Relaxed structures from a DFT study of Ru on As's site in As2Te3 (C2/m)

They can include metastable forms and reference structures, such as a clean host or a free molecule. Learned potentials proposed many of the starting structures, and made any amorphous part.

A periodic cell (As39RuTe60, charge +1, atomic moments summing to 1.5 μB), relaxed in r2SCAN+rVV10:
100
Lattice="-14.6132 0 -0.0479 -6.4507 10.0542 -9.9761 -6.4507 -10.0542 -9.9761" pbc="T T T"
Te -14.862 0.005 -19.649
As -17.405 0.013 -18.609
Te -12.692 -1.985 -17.084
Te -20.022 0.009 -17.142
Te -12.694 2.01 -17.079
Te -16.497 -1.998 -16.674
Te -23.77 0.006 -16.663
Te -16.505 2.02 -16.676
As -18.941 -2.012 -15.654
As -11.63 -4.026 -15.623
As -11.58 0.011 -15.576
As -18.945 2.028 -15.649
As -11.643 4.056 -15.622
As -22.383 -2.079 -14.521
As -22.394 2.081 -14.522
As -15.162 -4.037 -14.421
As -15.159 -0.004 -14.385
As -15.137 4.015 -14.385
Te -10.267 -6.015 -13.35
Te -17.59 -4.004 -13.383
Te -17.604 0.016 -13.366
Te -17.58 4.016 -13.378
Te -10.131 -1.886 -13.272
Te -10.145 1.902 -13.267
Te -10.266 6.031 -13.345
Te -14.074 -6.026 -12.902
Te -21.349 -4.045 -12.933
Te -14.075 -1.997 -12.893
Te -21.567 0.008 -12.864
Te -14.066 1.986 -12.876
Te -21.336 4.039 -12.948
Te -14.061 6.018 -12.883
As -16.663 -2.015 -11.465
Ru -9.327 -0.008 -11.539
As -9.37 -8.06 -11.425
As -16.673 -6.038 -11.444
As -9.357 -4.044 -11.412
As -16.665 1.995 -11.442
As -9.361 4.034 -11.4
As -16.672 6.02 -11.43
As -9.37 8.025 -11.417
Te -11.916 -8.027 -10.356
Te -19.211 -6.026 -10.352
Te -11.904 -3.988 -10.352
Te -19.219 -2.007 -10.362
Te -11.709 -0.003 -10.366
Te -19.22 2.022 -10.357
Te -11.893 3.994 -10.345
Te -19.211 6.035 -10.35
Te -11.907 8.025 -10.347
Te -8.456 -1.876 -9.831
Te -8.474 1.887 -9.825
Te -15.706 -8.031 -9.715
Te -8.4 -6.021 -9.682
Te -15.698 -4.009 -9.728
Te -15.677 0.001 -9.709
Te -15.696 4.016 -9.716
Te -8.387 6.034 -9.683
Te -15.704 8.043 -9.713
As -18.238 -3.977 -8.657
As -18.24 -8.029 -8.625
As -10.946 -6.039 -8.625
As -10.925 -2.02 -8.587
As -18.207 0.011 -8.641
As -10.937 2.011 -8.587
As -18.238 4.007 -8.646
As -10.928 6.045 -8.599
As -18.241 8.06 -8.623
Te -13.557 -6.017 -7.179
Te -6.269 -3.999 -7.18
Te -13.514 -1.996 -7.169
Te -6.253 0.016 -7.175
Te -6.255 4.026 -7.157
Te -13.535 6.027 -7.183
Te -13.534 2.013 -7.138
Te -10.032 -4.029 -6.652
Te -17.346 -1.998 -6.691
Te -10.008 -0.002 -6.663
Te -17.332 2.005 -6.698
Te -9.993 4.037 -6.656
Te -17.336 6.047 -6.65
Te -17.344 -6.026 -6.647
As -5.191 -1.991 -5.674
As -5.169 2.016 -5.656
As -12.438 4.032 -5.651
As -12.475 -4.02 -5.649
As -12.446 0.012 -5.637
As -15.983 -4.009 -4.437
As -8.692 -2.024 -4.41
As -15.984 -0.011 -4.427
As -8.697 2.001 -4.423
As -15.989 4.003 -4.442
Te -11.133 -2.01 -3.395
Te -3.816 0.007 -3.368
Te -11.136 2.017 -3.407
Te -14.909 -2.007 -2.922
Te -7.619 -0.007 -2.91
Te -14.92 1.998 -2.928
As -10.221 -0.012 -1.465
Te -12.759 0.006 -0.371

A periodic cell (As39RuTe60, charge -1), relaxed in r2SCAN+rVV10:
100
Lattice="-14.6132 0 -0.0479 -6.4507 10.0542 -9.9761 -6.4507 -10.0542 -9.9761" pbc="T T T"
Te -14.819 0.004 -19.641
As -17.345 0.005 -18.58
Te -19.972 0.006 -17.108
Te -12.633 -1.998 -17.037
Te -12.641 2.006 -17.042
Te -16.437 -2.006 -16.624
Te -23.706 0.004 -16.647
Te -16.436 2.014 -16.625
As -11.593 -4.04 -15.583
As -18.888 -2.022 -15.62
As -18.883 2.035 -15.619
As -11.609 4.053 -15.598
As -11.493 0.003 -15.491
As -22.315 -2.077 -14.546
As -22.312 2.081 -14.539
As -15.117 -4.037 -14.412
As -15.101 -0.002 -14.367
As -15.111 4.03 -14.41
Te -10.246 -6.033 -13.365
Te -17.548 -4.014 -13.363
Te -17.543 4.019 -13.365
Te -10.24 6.035 -13.362
Te -10.065 -1.878 -13.272
Te -17.554 0.002 -13.342
Te -10.059 1.89 -13.273
Te -14.018 -6.026 -12.881
Te -21.299 -4.034 -12.938
Te -14.02 -2.003 -12.865
Te -21.553 0 -12.872
Te -14.017 2 -12.864
Te -21.295 4.04 -12.934
Te -14.011 6.022 -12.885
Ru -9.273 0.005 -11.562
As -9.332 -8.027 -11.409
As -16.636 -6.033 -11.424
As -9.284 -4.014 -11.396
As -16.619 -2.01 -11.432
As -16.618 2.009 -11.434
As -9.286 4.02 -11.397
As -16.626 6.031 -11.422
As -9.326 8.016 -11.407
Te -19.178 -2.005 -10.353
Te -11.667 0.005 -10.375
Te -11.86 -8.023 -10.321
Te -19.167 -6.034 -10.349
Te -11.836 -3.997 -10.342
Te -19.173 2.015 -10.349
Te -11.835 4.001 -10.34
Te -19.156 6.031 -10.347
Te -11.855 8.021 -10.32
Te -8.453 -1.869 -9.829
Te -8.445 1.875 -9.824
Te -15.666 -8.034 -9.677
Te -8.333 -6.014 -9.656
Te -15.665 -4.016 -9.685
Te -15.652 0.005 -9.68
Te -15.656 4.024 -9.685
Te -8.328 6.021 -9.653
Te -15.66 8.044 -9.677
As -18.206 -8.041 -8.595
As -10.871 -6.004 -8.586
As -18.207 -3.991 -8.633
As -10.897 -1.984 -8.604
As -18.184 0.004 -8.605
As -10.894 1.99 -8.605
As -18.196 3.997 -8.629
As -10.867 6.015 -8.58
As -18.201 8.047 -8.59
Te -13.491 -6.002 -7.157
Te -13.487 6.011 -7.156
Te -6.216 -4 -7.139
Te -13.524 -2.001 -7.126
Te -6.211 0.01 -7.111
Te -13.52 2.01 -7.123
Te -6.205 4.009 -7.119
Te -17.294 -2.006 -6.677
Te -17.279 2.007 -6.67
Te -17.309 -6.027 -6.637
Te -9.936 -4.025 -6.634
Te -9.961 0.002 -6.649
Te -9.929 4.029 -6.628
Te -17.294 6.035 -6.63
As -12.401 -3.998 -5.638
As -5.132 -2.009 -5.607
As -12.422 0.003 -5.638
As -5.111 2.02 -5.587
As -12.396 4.007 -5.632
As -15.95 -4.004 -4.445
As -8.648 -2.014 -4.414
As -15.954 -0.002 -4.432
As -8.65 2.007 -4.412
As -15.955 4.003 -4.445
Te -11.089 -2.011 -3.388
Te -3.786 -0.003 -3.364
Te -11.094 2.009 -3.39
Te -14.873 -2.007 -2.919
Te -7.566 -0.004 -2.888
Te -14.877 2.003 -2.917
As -10.174 -0.004 -1.435
Te -12.714 -0.005 -0.352

A periodic cell (As39RuTe60, atomic moments summing to 0.8 μB), relaxed in r2SCAN+rVV10:
100
Lattice="-14.6132 0 -0.0479 -6.4507 10.0542 -9.9761 -6.4507 -10.0542 -9.9761" pbc="T T T"
Te -14.855 -0.001 -19.646
As -17.392 -0.002 -18.584
Te -12.677 -1.994 -17.062
Te -20.011 -0.001 -17.118
Te -12.679 1.993 -17.065
Te -16.476 -2.011 -16.642
Te -23.743 0 -16.648
Te -16.475 2.007 -16.642
As -11.631 -4.048 -15.606
As -18.922 -2.027 -15.628
As -18.922 2.026 -15.629
As -11.635 4.048 -15.611
As -11.55 0 -15.543
As -22.345 -2.077 -14.537
As -22.347 2.077 -14.539
As -15.152 -4.038 -14.421
As -15.134 -0.003 -14.38
As -15.155 4.033 -14.425
Te -17.583 -4.012 -13.374
Te -17.584 0 -13.354
Te -17.584 4.013 -13.374
Te -10.267 -6.019 -13.349
Te -10.094 -1.892 -13.266
Te -10.094 1.889 -13.262
Te -10.266 6.019 -13.347
Te -14.058 -6.03 -12.905
Te -21.326 -4.044 -12.944
Te -14.052 -2.003 -12.883
Te -21.56 0.003 -12.871
Te -14.053 2 -12.887
Te -21.326 4.043 -12.944
Te -14.061 6.025 -12.907
Ru -9.301 -0.004 -11.575
As -16.642 -2.011 -11.452
As -16.642 2.009 -11.452
As -9.364 -8.038 -11.411
As -16.658 -6.032 -11.441
As -9.325 -4.035 -11.395
As -9.325 4.037 -11.396
As -16.658 6.029 -11.44
As -9.363 8.034 -11.41
Te -19.202 -2.005 -10.356
Te -11.705 0.001 -10.378
Te -19.202 2.006 -10.356
Te -11.897 -8.026 -10.33
Te -19.197 -6.033 -10.345
Te -11.871 -3.996 -10.346
Te -11.872 3.995 -10.347
Te -19.197 6.033 -10.344
Te -11.896 8.024 -10.329
Te -8.47 -1.874 -9.819
Te -8.474 1.872 -9.824
Te -15.692 -8.043 -9.703
Te -8.371 -6.022 -9.663
Te -15.685 -4.022 -9.705
Te -15.674 -0.001 -9.701
Te -15.686 4.019 -9.705
Te -8.37 6.022 -9.662
Te -15.691 8.039 -9.703
As -18.222 -8.046 -8.617
As -10.914 -6.021 -8.589
As -18.221 -3.995 -8.647
As -10.932 -1.987 -8.609
As -18.196 0 -8.628
As -10.932 1.988 -8.609
As -18.222 3.994 -8.647
As -10.913 6.018 -8.587
As -18.222 8.043 -8.616
Te -13.529 -6.011 -7.163
Te -6.25 -4.005 -7.153
Te -13.527 6.009 -7.162
Te -13.558 -2.007 -7.135
Te -6.251 0.001 -7.138
Te -13.557 2.006 -7.134
Te -6.246 4.007 -7.144
Te -17.325 -2.008 -6.669
Te -17.322 2.006 -6.67
Te -17.335 -6.034 -6.641
Te -9.977 -4.03 -6.638
Te -10.002 -0.001 -6.648
Te -9.975 4.028 -6.638
Te -17.333 6.035 -6.639
As -12.44 -4.005 -5.645
As -5.168 -2.006 -5.631
As -12.46 -0.001 -5.645
As -5.163 2.007 -5.627
As -12.436 4.002 -5.643
As -15.984 -4 -4.45
As -8.702 -2.012 -4.439
As -15.988 0 -4.437
As -8.699 2.008 -4.436
As -15.983 3.999 -4.449
Te -11.138 -2.014 -3.399
Te -3.818 0 -3.355
Te -11.136 2.012 -3.399
Te -14.907 -2.003 -2.927
Te -7.61 -0.003 -2.921
Te -14.907 2.002 -2.926
As -10.208 -0.004 -1.464
Te -12.748 -0.001 -0.366

A periodic cell (As19RuTe30, charge +1, atomic moments summing to 1.5 μB), relaxed in r2SCAN+rVV10:
50
Lattice="-0.8559 0 9.9521 7.3066 -10.0542 0.0239 7.3066 10.0542 0.0239" pbc="T T T"
Te 5.336 -1.905 0.221
Te 5.335 1.91 0.226
Te 5.337 -6.067 0.369
Te 12.616 -0.004 0.445
Te 5.324 6.06 0.369
As 10.077 -3.961 1.379
As 10.082 -0.003 1.405
As 10.096 3.962 1.391
As 2.878 -2.036 1.455
As 2.879 2.029 1.464
Te 7.233 0.008 2.533
Te 7.308 -4.056 2.625
Te 7.326 4.058 2.648
Te 7.458 -8.058 2.795
Te 7.467 8.046 2.803
Te 3.641 -4.052 3.404
Te 10.707 -2.01 3.435
Te 3.629 0.002 3.425
Te 10.721 2.003 3.427
Te 3.624 4.052 3.403
As 8.163 -1.996 4.089
As 8.181 1.993 4.101
As 8.434 -6.038 4.253
As 1.146 -0.003 4.288
As 8.457 6.036 4.266
As 5.229 -2.134 5.589
As 5.213 2.128 5.582
As 5.309 -6.072 5.77
As 12.649 -0.003 5.813
As 5.311 6.076 5.768
Te 10.123 -4.001 6.618
Te 10.153 -0.001 6.578
Te 10.124 4 6.626
Te 2.825 -1.908 6.722
Te 2.81 1.909 6.719
Te 5.932 0.001 7.135
Te 6.263 -4.031 7.208
Te 6.25 4.028 7.198
Te 6.277 -8.06 7.331
Te 6.28 8.057 7.334
Ru 3.616 0.006 8.446
As 3.542 -4.094 8.587
As 10.861 -1.971 8.573
As 10.861 1.962 8.571
As 3.529 4.093 8.581
Te 8.323 -6.058 9.635
Te 8.323 -2.004 9.574
Te 8.33 2.004 9.581
Te 8.334 6.053 9.639
Te 1.266 -0.005 9.664

A periodic cell (As19RuTe30, charge +1, atomic moments summing to 1.4 μB), relaxed in r2SCAN+rVV10:
50
Lattice="-0.8559 0 9.9521 7.3066 -10.0542 0.0239 7.3066 10.0542 0.0239" pbc="T T T"
Te 5.426 -1.763 0.139
Te 5.394 2.042 0.225
Te 5.391 -6.001 0.31
Te 12.563 0.018 0.346
Te 5.322 6.122 0.395
As 3.008 -1.884 1.392
As 10.043 0.096 1.401
As 2.893 2.02 1.366
As 10.185 4.122 1.374
As 10.118 -4.022 1.522
Te 7.387 -4.02 2.686
Te 7.358 0.098 2.748
Te 7.453 4.154 2.738
Te 7.437 -8.068 2.754
Te 7.546 8.106 2.775
Te 3.631 4.084 3.333
Te 3.789 -3.966 3.369
Te 10.851 -1.971 3.4
Te 3.711 0.136 3.434
Te 10.872 2.029 3.389
As 8.441 -6.068 4.223
As 8.348 -1.978 4.178
As 1.216 0.068 4.242
As 8.392 2.116 4.219
As 8.592 6.137 4.257
As 5.503 -2.233 5.64
As 5.128 -6.11 5.666
As 12.462 -0.048 5.703
As 5.172 5.963 5.722
As 4.94 1.702 6.288
Te 10.007 -4.027 6.595
Te 3.087 -1.763 6.608
Te 9.998 0.017 6.591
Te 9.989 4.086 6.634
Te 2.417 2.05 6.841
Te 6.121 -8.101 7.19
Te 6.312 -4.236 7.177
Te 6.134 8.026 7.209
Te 6.149 3.977 7.301
Te 6.43 -0.368 7.387
Ru 3.909 0.261 8.258
As 3.618 -3.959 8.497
As 10.718 -1.918 8.528
As 10.81 2.037 8.566
As 3.519 4.218 8.668
Te 1.485 0.029 9.461
Te 8.187 -1.966 9.612
Te 8.299 2.125 9.642
Te 8.438 6.166 9.63
Te 8.288 -5.995 9.697

A periodic cell (As19RuTe30, charge +2, net moment 3 μB), relaxed in HSE06:
50
Lattice="-0.8559 0 9.9521 7.3066 -10.0542 0.0239 7.3066 10.0542 0.0239" pbc="T T T"
Te 5.404 -1.917 0.243
Te 5.395 1.914 0.222
Te 5.365 -6.08 0.356
Te 12.656 -0.003 0.406
Te 5.378 6.087 0.353
As 10.164 -3.937 1.372
As 10.165 -0.002 1.433
As 10.145 3.934 1.361
As 3.013 -2.068 1.504
As 3.008 2.093 1.485
Te 7.341 -0.006 2.592
Te 7.407 -4.066 2.664
Te 7.399 4.061 2.659
Te 7.568 -8.055 2.819
Te 7.568 8.057 2.819
Te 3.67 -4.047 3.417
Te 10.777 2.03 3.448
Te 3.673 4.036 3.421
Te 10.787 -2.034 3.453
Te 3.735 -0.006 3.479
As 8.268 -2.018 4.118
As 8.26 2.012 4.114
As 8.488 -6.038 4.278
As 1.266 0.001 4.291
As 8.483 6.034 4.271
As 5.21 -2.085 5.61
As 5.234 2.087 5.617
As 5.298 -6.044 5.79
As 12.637 0.004 5.793
As 5.313 6.046 5.793
Te 10.173 0 6.596
Te 10.145 -4.035 6.656
Te 10.131 4.036 6.665
Te 2.852 -1.897 6.764
Te 2.878 1.888 6.772
Te 6.275 -4.012 7.192
Te 5.955 0 7.194
Te 6.283 4.012 7.206
Te 6.28 -8.06 7.285
Te 6.284 8.068 7.286
Ru 3.652 -0.019 8.516
As 3.595 -4.109 8.565
As 10.914 -1.951 8.566
As 10.915 1.953 8.573
As 3.615 4.117 8.563
Te 8.403 -1.997 9.621
Te 8.395 1.979 9.615
Te 8.439 -6.081 9.679
Te 1.372 0.004 9.72
Te 8.426 6.08 9.683

A periodic cell (As19RuTe30, charge +1, net moment 2 μB), relaxed in HSE06:
50
Lattice="-0.8559 0 9.9521 7.3066 -10.0542 0.0239 7.3066 10.0542 0.0239" pbc="T T T"
Te 5.351 -1.902 0.216
Te 5.354 1.901 0.216
Te 5.371 -6.029 0.359
Te 12.686 -0.004 0.442
Te 5.382 6.036 0.362
As 10.181 -3.971 1.417
As 10.184 -0.006 1.429
As 2.929 2.012 1.442
As 10.163 3.964 1.404
As 2.938 -1.988 1.463
Te 7.36 -0.003 2.581
Te 7.433 -4.053 2.675
Te 7.431 4.051 2.679
Te 7.533 -8.042 2.806
Te 7.54 8.042 2.814
Te 3.699 -4.059 3.437
Te 10.808 -2.007 3.45
Te 3.68 0 3.42
Te 10.809 1.995 3.446
Te 3.693 4.051 3.425
As 8.295 -1.996 4.122
As 8.298 1.99 4.12
As 8.529 -6.036 4.259
As 1.215 0.003 4.268
As 8.533 6.033 4.266
As 5.222 -2.116 5.578
As 5.253 2.116 5.609
As 5.295 -6.054 5.784
As 12.678 0.002 5.846
As 5.325 6.054 5.801
Te 10.209 -0.001 6.633
Te 10.17 -4.001 6.665
Te 2.859 -1.884 6.719
Te 2.876 1.888 6.721
Te 10.147 3.994 6.672
Te 6.262 -4.006 7.185
Te 5.919 -0.006 7.151
Te 6.283 4.01 7.219
Te 6.298 -8.036 7.318
Te 6.307 8.048 7.328
Ru 3.635 -0.004 8.455
As 3.565 -4.083 8.594
As 10.921 -1.977 8.597
As 10.924 1.979 8.601
As 3.586 4.085 8.596
Te 8.418 -2.018 9.634
Te 8.415 2.002 9.636
Te 8.41 -6.057 9.67
Te 1.287 -0.004 9.689
Te 8.398 6.05 9.681

A periodic cell (As19RuTe30, net moment 1 μB), relaxed in HSE06:
50
Lattice="-0.8559 0 9.9521 7.3066 -10.0542 0.0239 7.3066 10.0542 0.0239" pbc="T T T"
Te 5.333 -1.893 0.227
Te 5.337 1.888 0.223
Te 5.389 -6.032 0.376
Te 12.681 -0.004 0.427
Te 5.395 6.026 0.37
As 10.203 -3.994 1.427
As 2.9 -1.987 1.433
As 10.201 -0.004 1.442
As 2.907 1.989 1.43
As 10.199 3.986 1.432
Te 7.388 -0.003 2.634
Te 7.447 -4.064 2.691
Te 7.444 4.056 2.695
Te 7.508 -8.04 2.82
Te 7.505 8.038 2.824
Te 3.714 -4.065 3.435
Te 3.68 -0.003 3.443
Te 3.718 4.055 3.431
Te 10.851 -2.01 3.466
Te 10.852 2.002 3.459
As 8.346 -2.014 4.138
As 8.347 2.004 4.138
As 1.211 -0.001 4.248
As 8.549 -6.048 4.265
As 8.546 6.041 4.267
As 5.213 -2.115 5.578
As 5.216 2.101 5.577
As 5.254 -6.046 5.777
As 12.608 -0.001 5.832
As 5.263 6.043 5.775
Te 10.116 -4.016 6.673
Te 2.846 -1.9 6.727
Te 10.161 -0.002 6.667
Te 2.848 1.895 6.725
Te 10.109 4.008 6.679
Te 5.924 -0.006 7.133
Te 6.264 -4.01 7.175
Te 6.268 4.002 7.171
Te 6.271 -8.039 7.283
Te 6.276 8.038 7.281
Ru 3.644 -0.003 8.432
As 3.59 -4.07 8.596
As 10.908 -1.994 8.601
As 10.902 1.987 8.597
As 3.597 4.064 8.583
Te 8.418 -6.054 9.672
Te 8.418 -2.014 9.654
Te 1.284 -0.003 9.665
Te 8.414 2.001 9.656
Te 8.411 6.048 9.675

A periodic cell (As19RuTe30, charge -1), relaxed in HSE06:
50
Lattice="-0.8559 0 9.9521 7.3066 -10.0542 0.0239 7.3066 10.0542 0.0239" pbc="T T T"
Te 5.315 -1.885 0.213
Te 5.316 1.885 0.215
Te 5.399 -6.031 0.378
Te 12.68 0 0.418
Te 5.398 6.029 0.377
As 10.214 -4.007 1.411
As 2.893 -1.987 1.431
As 10.207 0.002 1.429
As 2.896 1.984 1.434
As 10.215 4.01 1.412
Te 7.399 0 2.649
Te 7.448 -4.061 2.699
Te 7.446 4.06 2.698
Te 7.515 -8.043 2.843
Te 7.513 8.043 2.841
Te 3.72 -4.075 3.428
Te 10.865 -1.999 3.441
Te 3.693 -0.002 3.443
Te 10.865 1.998 3.439
Te 3.724 4.071 3.431
As 8.368 -2.014 4.141
As 8.368 2.012 4.141
As 8.561 -6.042 4.276
As 1.225 -0.002 4.262
As 8.558 6.039 4.272
As 5.227 -2.102 5.581
As 5.224 2.1 5.578
As 5.258 -6.046 5.786
As 12.601 -0.002 5.848
As 5.254 6.045 5.785
Te 10.107 -3.992 6.657
Te 2.869 -1.898 6.73
Te 10.159 -0.001 6.673
Te 2.863 1.897 6.728
Te 10.111 3.991 6.655
Te 5.909 -0.002 7.147
Te 6.272 -4.004 7.186
Te 6.269 4.002 7.182
Te 6.268 -8.036 7.29
Te 6.268 8.033 7.29
Ru 3.646 0.002 8.439
As 3.611 -4.012 8.577
As 10.896 -2.021 8.597
As 10.895 2.02 8.594
As 3.606 4.009 8.577
Te 8.409 -2.021 9.646
Te 8.408 2.016 9.643
Te 8.418 -6.066 9.661
Te 1.292 -0.001 9.665
Te 8.419 6.063 9.659

A periodic cell (As19RuTe30, charge +2, net moment 3 μB), relaxed in DD-RSH-CAM:
50
Lattice="-0.8559 0 9.9521 7.3066 -10.0542 0.0239 7.3066 10.0542 0.0239" pbc="T T T"
Te 5.414 -1.913 0.247
Te 5.427 1.916 0.251
Te 5.382 -6.084 0.359
Te 12.673 0.001 0.418
Te 5.399 6.084 0.357
As 10.158 -3.955 1.378
As 10.161 -0.004 1.446
As 10.135 3.952 1.365
As 2.988 -2.05 1.496
As 2.985 2.062 1.476
Te 7.333 -0.005 2.602
Te 7.401 -4.067 2.661
Te 7.387 4.063 2.655
Te 7.566 -8.053 2.812
Te 7.566 8.055 2.811
Te 3.684 -4.05 3.421
Te 3.688 4.039 3.425
Te 10.797 -2.033 3.467
Te 3.732 -0.003 3.475
Te 10.786 2.032 3.461
As 8.264 -2.02 4.137
As 8.253 2.015 4.132
As 8.49 -6.04 4.294
As 1.246 0.001 4.304
As 8.484 6.034 4.288
As 5.216 -2.098 5.591
As 5.241 2.092 5.616
As 5.306 -6.045 5.77
As 12.638 0.005 5.77
As 5.322 6.05 5.774
Te 10.139 -4.029 6.65
Te 10.162 0 6.577
Te 10.125 4.027 6.656
Te 2.844 -1.896 6.764
Te 2.85 1.895 6.756
Te 6.272 -4.011 7.205
Te 5.971 -0.014 7.16
Te 6.287 4.017 7.22
Te 6.282 -8.062 7.286
Te 6.287 8.071 7.287
Ru 3.68 0.003 8.501
As 3.607 -4.106 8.57
As 10.92 -1.953 8.562
As 10.92 1.956 8.565
As 3.627 4.102 8.568
Te 8.39 -1.998 9.626
Te 8.386 1.981 9.623
Te 8.425 -6.078 9.675
Te 1.354 -0.004 9.709
Te 8.41 6.08 9.676

A periodic cell (As19RuTe30, charge +1, net moment 2 μB), relaxed in DD-RSH-CAM:
50
Lattice="-0.8559 0 9.9521 7.3066 -10.0542 0.0239 7.3066 10.0542 0.0239" pbc="T T T"
Te 5.373 -1.9 0.227
Te 5.377 1.9 0.229
Te 5.38 -6.037 0.36
Te 12.69 -0.003 0.438
Te 5.394 6.043 0.366
As 10.169 -3.968 1.415
As 10.169 -0.008 1.437
As 10.15 3.962 1.401
As 2.928 -1.989 1.472
As 2.92 2.008 1.453
Te 7.358 -0.002 2.588
Te 7.425 -4.056 2.668
Te 7.425 4.054 2.672
Te 7.531 -8.037 2.805
Te 7.538 8.037 2.813
Te 3.716 -4.052 3.433
Te 3.686 0.001 3.441
Te 3.711 4.045 3.422
Te 10.816 -2.008 3.468
Te 10.814 1.997 3.461
As 8.287 -2.002 4.134
As 8.289 1.996 4.134
As 8.533 -6.039 4.28
As 1.202 0.003 4.278
As 8.536 6.037 4.288
As 5.216 -2.114 5.58
As 5.253 2.112 5.616
As 5.298 -6.055 5.777
As 12.667 0.002 5.824
As 5.329 6.055 5.794
Te 10.189 -0.001 6.619
Te 10.158 -4.002 6.655
Te 2.829 -1.888 6.713
Te 2.847 1.891 6.714
Te 10.134 3.995 6.662
Te 6.271 -4.006 7.195
Te 5.964 -0.007 7.155
Te 6.294 4.012 7.231
Te 6.3 -8.042 7.313
Te 6.309 8.054 7.322
Ru 3.655 -0.002 8.442
As 3.583 -4.076 8.581
As 10.928 -1.976 8.587
As 10.931 1.978 8.591
As 3.604 4.078 8.584
Te 8.4 -2.011 9.624
Te 8.4 1.995 9.627
Te 8.408 -6.056 9.667
Te 1.284 -0.005 9.668
Te 8.393 6.052 9.675

A periodic cell (As19RuTe30, net moment 1 μB), relaxed in DD-RSH-CAM:
50
Lattice="-0.8559 0 9.9521 7.3066 -10.0542 0.0239 7.3066 10.0542 0.0239" pbc="T T T"
Te 5.351 -1.893 0.231
Te 5.355 1.887 0.228
Te 5.404 -6.036 0.378
Te 12.694 -0.004 0.433
Te 5.41 6.03 0.372
As 10.194 -3.989 1.42
As 2.896 -1.998 1.441
As 10.192 -0.004 1.447
As 2.903 1.999 1.439
As 10.188 3.981 1.424
Te 7.382 -0.004 2.625
Te 7.443 -4.067 2.682
Te 7.44 4.06 2.686
Te 7.518 -8.037 2.821
Te 7.515 8.036 2.827
Te 3.732 -4.063 3.438
Te 3.696 -0.003 3.45
Te 3.735 4.054 3.435
Te 10.85 -2.012 3.481
Te 10.851 2.005 3.474
As 8.33 -2.017 4.15
As 8.331 2.007 4.15
As 8.555 -6.05 4.288
As 1.214 0 4.267
As 8.552 6.042 4.289
As 5.201 -2.112 5.56
As 5.204 2.098 5.559
As 5.252 -6.042 5.761
As 12.616 -0.001 5.815
As 5.261 6.039 5.759
Te 10.106 -4.015 6.671
Te 2.825 -1.904 6.724
Te 10.162 -0.002 6.658
Te 2.826 1.898 6.723
Te 10.099 4.007 6.676
Te 5.928 -0.007 7.128
Te 6.257 -4.006 7.179
Te 6.262 3.998 7.175
Te 6.271 -8.035 7.285
Te 6.277 8.034 7.283
Ru 3.647 -0.003 8.433
As 3.602 -4.07 8.589
As 10.924 -1.99 8.598
As 10.918 1.984 8.596
As 3.609 4.065 8.578
Te 8.409 -2.009 9.646
Te 8.405 1.996 9.649
Te 8.404 -6.054 9.667
Te 1.281 -0.003 9.669
Te 8.398 6.047 9.67

A periodic cell (As19RuTe30, charge -1), relaxed in DD-RSH-CAM:
50
Lattice="-0.8559 0 9.9521 7.3066 -10.0542 0.0239 7.3066 10.0542 0.0239" pbc="T T T"
Te 5.334 -1.887 0.22
Te 5.335 1.888 0.222
Te 5.41 -6.034 0.38
Te 12.693 0 0.428
Te 5.41 6.033 0.379
As 10.2 -4.011 1.41
As 2.892 -1.991 1.433
As 10.194 0.002 1.435
As 2.896 1.989 1.437
As 10.2 4.012 1.41
Te 7.395 0 2.641
Te 7.442 -4.063 2.69
Te 7.439 4.062 2.689
Te 7.519 -8.038 2.843
Te 7.517 8.038 2.841
Te 3.736 -4.068 3.427
Te 3.701 -0.003 3.448
Te 3.741 4.065 3.432
Te 10.863 -2.005 3.456
Te 10.864 2.004 3.456
As 8.353 2.015 4.15
As 8.353 -2.017 4.151
As 8.569 -6.045 4.293
As 1.223 -0.002 4.281
As 8.564 6.041 4.289
As 5.223 -2.098 5.561
As 5.22 2.097 5.558
As 5.261 -6.038 5.772
As 12.609 -0.001 5.83
As 5.257 6.037 5.771
Te 10.101 -3.999 6.656
Te 2.866 -1.895 6.724
Te 10.158 0 6.66
Te 2.862 1.893 6.723
Te 10.106 3.998 6.656
Te 5.897 -0.001 7.129
Te 6.27 -3.997 7.195
Te 6.267 3.995 7.19
Te 6.268 -8.03 7.293
Te 6.268 8.027 7.292
Ru 3.642 0 8.449
As 3.62 -4.013 8.575
As 10.91 -2.011 8.596
As 10.909 2.009 8.594
As 3.616 4.012 8.574
Te 8.399 -2.019 9.645
Te 8.397 2.014 9.641
Te 8.406 6.06 9.649
Te 8.404 -6.064 9.652
Te 1.282 0 9.671
